Crystal record: Mn2IrCo2NiAl2 (Imma)

This crystal was built from Mn2IrCo2PdAl2 (P-4m2) by rearranging the Al and Mn atoms into a pattern of space group Imma, then replacing Pd by Ni.

How was it computed?
Structure relaxed by PBEsol in the program VASP. Also run on that structure: r2SCAN (VASP). Relaxed separately: the machine-learned potential SevenNet-l3i5.

Computing times, on virtual CPUs of a shared AMD EPYC server
Method | k-points | One run
PBEsol (VASP) | 6×6×6 | not given
r2SCAN (VASP) | 6×6×6 | not given
SevenNet-l3i5 | n/a | 1.4 s on 1 CPU
PBEsol+DMFT (w2dynamics) | 6×6×6 | 11 min on 16 CPUs
One run is the wall time to compute the 16-atom cell from scratch, at fixed geometry with those k-points, plus any analysis of its bands, orbitals and charges, which differs between methods. DMFT's k-points and times are for primitive cells, which can have fewer atoms, and one run covers its bands and all the iterations of its loop.

The formation energy's elemental references include antiferromagnetic fcc Mn. The density of states is a broadened average over interpolated bands, and can be 20% or more from the value at the Fermi level itself. The spins were started parallel, and another order may lie lower.

Where are the atoms?
The crystal is orthorhombic, Imma (No. 74), with a = 5.891 Å, b = 11.421 Å, c = 5.699 Å. Its sites are Al 8g (1/4, 0.1207, 1/4); Mn 8g (1/4, 0.1206, 3/4); Co 4e (0, 3/4, 0.008), 4b (0, 0, 1/2); Ni 4a (0, 0, 0); Ir 4e (0, 1/4, 0.500).

What does the calculation predict?
Property | PBEsol | SevenNet-l3i5 | r2SCAN
Formation energy (eV/atom) | −0.380 | −0.377 | n/a
Spin moment per atom (μB) | 1.10 | n/a | 1.15
Volume per atom (Å³) | 11.98 | 12.50 | n/a
Bulk modulus (GPa) | n/a | 188 | n/a
Density of states within 0.4 eV of E_F (states/eV per atom) | 0.51 | n/a | 0.38

It has no band gap in PBEsol, and the states at the Fermi level are mainly Co d and Mn d. Dynamical mean-field theory (PBEsol+DMFT in w2dynamics; U = 7.3 eV and J = 0.88 eV on Co d; U = 6 eV and J = 0.76 eV on Mn d; U = 8.5 eV and J = 0.93 eV on Ni d) describes the paramagnet at 600 K. Such results depend on U and J. The paramagnet is a bad metal, in which d electrons of Mn scatter too strongly to form quasiparticles, so it has no mass enhancement. It has unscreened d moments of up to 3.4 μB.

What is known of its stability?
At 0 K, SevenNet-l3i5 finds no imaginary vibration in a supercell of 64 atoms.